Relaxed structures: In4P2AsSb

In In4P2AsSb, every In atom was replaced by Al or Ga. Each began in the structure of In4P2AsSb, and the atoms and the lattice relaxed within its symmetry.

In4P2AsSb (R3m), relaxed in r2SCAN+SOC (our DFT code):
{"group": "R3m", "cell": {"a": 4.322, "c": 42.519}, "sites": [["As", "3a", 0, 0, 0.7501], ["In", "3a", 0, 0, 0.0627], ["In", "3a", 0, 0, 0.3173], ["In", "3a", 0, 0, 0.5572], ["In", "3a", 0, 0, 0.8123], ["P", "3a", 0, 0, 0.0024], ["P", "3a", 0, 0, 0.4972], ["Sb", "3a", 0, 0, 0.2508]]}

In4P2AsSb (R3m), relaxed in PBEsol+D3 (SIESTA):
{"group": "R3m", "cell": {"a": 4.298, "c": 42.201}, "sites": [["As", "3a", 0, 0, 0.25], ["In", "3a", 0, 0, 0.1876], ["In", "3a", 0, 0, 0.4428], ["In", "3a", 0, 0, 0.6827], ["In", "3a", 0, 0, 0.9373], ["P", "3a", 0, 0, 0.5029], ["P", "3a", 0, 0, 0.9978], ["Sb", "3a", 0, 0, 0.7491]]}

Al4P2AsSb (R3m), relaxed in r2SCAN+SOC (our DFT code):
{"group": "R3m", "cell": {"a": 4.026, "c": 39.605}, "sites": [["Al", "3a", 0, 0, 0.1879], ["Al", "3a", 0, 0, 0.4432], ["Al", "3a", 0, 0, 0.6822], ["Al", "3a", 0, 0, 0.9373], ["As", "3a", 0, 0, 0.25], ["P", "3a", 0, 0, 0.5031], ["P", "3a", 0, 0, 0.9973], ["Sb", "3a", 0, 0, 0.7491]]}

Al4P2AsSb (R3m), relaxed in PBEsol+D3 (SIESTA):
{"group": "R3m", "cell": {"a": 4.016, "c": 39.48}, "sites": [["Al", "3a", 0, 0, 0.0627], ["Al", "3a", 0, 0, 0.3179], ["Al", "3a", 0, 0, 0.5567], ["Al", "3a", 0, 0, 0.8123], ["As", "3a", 0, 0, 0.75], ["P", "3a", 0, 0, 0.0026], ["P", "3a", 0, 0, 0.4968], ["Sb", "3a", 0, 0, 0.251]]}

Ga4P2AsSb (R3m), relaxed in r2SCAN+SOC (our DFT code):
{"group": "R3m", "cell": {"a": 4.014, "c": 39.404}, "sites": [["As", "3a", 0, 0, 0.25], ["Ga", "3a", 0, 0, 0.1876], ["Ga", "3a", 0, 0, 0.4429], ["Ga", "3a", 0, 0, 0.6826], ["Ga", "3a", 0, 0, 0.9374], ["P", "3a", 0, 0, 0.5025], ["P", "3a", 0, 0, 0.9974], ["Sb", "3a", 0, 0, 0.7496]]}

Ga4P2AsSb (R3m), relaxed in PBEsol+D3 (SIESTA):
{"group": "R3m", "cell": {"a": 4.006, "c": 39.293}, "sites": [["As", "3a", 0, 0, 0.25], ["Ga", "3a", 0, 0, 0.1875], ["Ga", "3a", 0, 0, 0.4431], ["Ga", "3a", 0, 0, 0.6824], ["Ga", "3a", 0, 0, 0.9374], ["P", "3a", 0, 0, 0.5027], ["P", "3a", 0, 0, 0.9975], ["Sb", "3a", 0, 0, 0.7494]]}

Ga4P2AsSb (R3m), held on the lattice of In4P2AsSb, relaxed in PBE (our DFT code):
{"group": "R3m", "cell": {"a": 4.37, "c": 42.992}, "sites": [["As", "3a", 0, 0, 0.2499], ["Ga", "3a", 0, 0, 0.1878], ["Ga", "3a", 0, 0, 0.4437], ["Ga", "3a", 0, 0, 0.6816], ["Ga", "3a", 0, 0, 0.9372], ["P", "3a", 0, 0, 0.5022], ["P", "3a", 0, 0, 0.9967], ["Sb", "3a", 0, 0, 0.7509]]}

Ga4P2AsSb (R3m), held on the lattice of In4P2AsSb, relaxed in r2SCAN+SOC (our DFT code):
{"group": "R3m", "cell": {"a": 4.322, "c": 42.517}, "sites": [["As", "3a", 0, 0, 0.7501], ["Ga", "3a", 0, 0, 0.0627], ["Ga", "3a", 0, 0, 0.3178], ["Ga", "3a", 0, 0, 0.5569], ["Ga", "3a", 0, 0, 0.8121], ["P", "3a", 0, 0, 0.0033], ["P", "3a", 0, 0, 0.498], ["Sb", "3a", 0, 0, 0.249]]}

Ga4P2AsSb (R3m), held on the lattice of In4P2AsSb, relaxed in PBEsol+D3 (SIESTA):
{"group": "R3m", "cell": {"a": 4.298, "c": 42.199}, "sites": [["As", "3a", 0, 0, 0.75], ["Ga", "3a", 0, 0, 0.0626], ["Ga", "3a", 0, 0, 0.3176], ["Ga", "3a", 0, 0, 0.557], ["Ga", "3a", 0, 0, 0.8123], ["P", "3a", 0, 0, 0.003], ["P", "3a", 0, 0, 0.4979], ["Sb", "3a", 0, 0, 0.2495]]}
